Relaxed structures: TiV4Si3

Biaxial strain was applied to TiV4Si3 in the (001) plane. Positive strain is tensile. Indices refer to the conventional cell of the ordered crystal (I4/mcm). The atoms and the rest of the lattice relaxed, so that the only stress is the imposed one.

TiV4Si3 (I4/mcm), -3% biaxial strain in the (001) plane, relaxed in PBE:
{"group": "I4/mcm", "cell": {"a": 9.253, "c": 4.844}, "sites": [["Si", "4a", 0, 0, 0.25], ["Si", "8h", 0.1684, 0.3316, 0], ["Ti", "4b", 0, 0.5, 0.25], ["V", "16k", 0.0746, 0.2231, 0.5]]}

TiV4Si3 (I4/mcm), -1.5% biaxial strain in the (001) plane, relaxed in PBE:
{"group": "I4/mcm", "cell": {"a": 9.396, "c": 4.772}, "sites": [["Si", "4a", 0, 0, 0.25], ["Si", "8h", 0.1696, 0.3304, 0], ["Ti", "4b", 0, 0.5, 0.25], ["V", "16k", 0.0731, 0.2217, 0.5]]}

TiV4Si3 (I4/mcm), +1.5% biaxial strain in the (001) plane, relaxed in PBE:
{"group": "I4/mcm", "cell": {"a": 9.683, "c": 4.677}, "sites": [["Si", "4a", 0, 0, 0.25], ["Si", "8h", 0.1707, 0.3293, 0], ["Ti", "4b", 0, 0.5, 0.25], ["V", "16k", 0.0716, 0.2196, 0.5]]}

TiV4Si3 (I4/mcm), +3% biaxial strain in the (001) plane, relaxed in PBE:
{"group": "I4/mcm", "cell": {"a": 9.826, "c": 4.642}, "sites": [["Si", "4a", 0, 0, 0.25], ["Si", "8h", 0.171, 0.329, 0], ["Ti", "4b", 0, 0.5, 0.25], ["V", "16k", 0.0711, 0.2186, 0.5]]}

TiV4Si3 (I4/mcm), +3% biaxial strain in the (001) plane, other dimensions held, relaxed in PBE:
{"group": "I4/mcm", "cell": {"a": 9.826, "c": 4.719}, "sites": [["Si", "4a", 0, 0, 0.25], ["Si", "8h", 0.1705, 0.3295, 0], ["Ti", "4b", 0, 0.5, 0.25], ["V", "16k", 0.0713, 0.2189, 0.5]]}
